Relaxed structures: PtNi2GeSi2

Hydrostatic pressure was applied to PtNi2GeSi2. The atoms and the lattice relaxed at each pressure.

PtNi2GeSi2 (Pmm2), at 4 GPa, relaxed in PBEsol:
{"group": "Pmm2", "cell": {"a": 3.186, "b": 3.301, "c": 14.427}, "sites": [["Ge", "1a", 0, 0, 0.0423], ["Ge", "1a", 0, 0, 0.3858], ["Ni", "1a", 0, 0, 0.2237], ["Ni", "1a", 0, 0, 0.5645], ["Ni", "1a", 0, 0, 0.8785], ["Ni", "1d", 0.5, 0.5, 0.7795], ["Pt", "1d", 0.5, 0.5, 0.1134], ["Pt", "1d", 0.5, 0.5, 0.4567], ["Si", "1a", 0, 0, 0.7207], ["Si", "1d", 0.5, 0.5, 0.2783], ["Si", "1d", 0.5, 0.5, 0.6223], ["Si", "1d", 0.5, 0.5, 0.9344]]}

PtNi2GeSi2 (Pmm2), at 8 GPa, relaxed in PBEsol:
{"group": "Pmm2", "cell": {"a": 3.158, "b": 3.271, "c": 14.394}, "sites": [["Ge", "1a", 0, 0, 0.0414], ["Ge", "1a", 0, 0, 0.3852], ["Ni", "1a", 0, 0, 0.2237], ["Ni", "1a", 0, 0, 0.5647], ["Ni", "1a", 0, 0, 0.8781], ["Ni", "1d", 0.5, 0.5, 0.7797], ["Pt", "1d", 0.5, 0.5, 0.1137], ["Pt", "1d", 0.5, 0.5, 0.4572], ["Si", "1a", 0, 0, 0.7206], ["Si", "1d", 0.5, 0.5, 0.2784], ["Si", "1d", 0.5, 0.5, 0.6227], ["Si", "1d", 0.5, 0.5, 0.9344]]}

PtNi2GeSi2 (Pmm2), at 16 GPa, relaxed in PBEsol:
{"group": "Pmm2", "cell": {"a": 3.11, "b": 3.223, "c": 14.323}, "sites": [["Ge", "1a", 0, 0, 0.0401], ["Ge", "1a", 0, 0, 0.3843], ["Ni", "1a", 0, 0, 0.2235], ["Ni", "1a", 0, 0, 0.5649], ["Ni", "1a", 0, 0, 0.8776], ["Ni", "1d", 0.5, 0.5, 0.7801], ["Pt", "1d", 0.5, 0.5, 0.1142], ["Pt", "1d", 0.5, 0.5, 0.458], ["Si", "1a", 0, 0, 0.7205], ["Si", "1d", 0.5, 0.5, 0.2788], ["Si", "1d", 0.5, 0.5, 0.6235], ["Si", "1d", 0.5, 0.5, 0.9345]]}
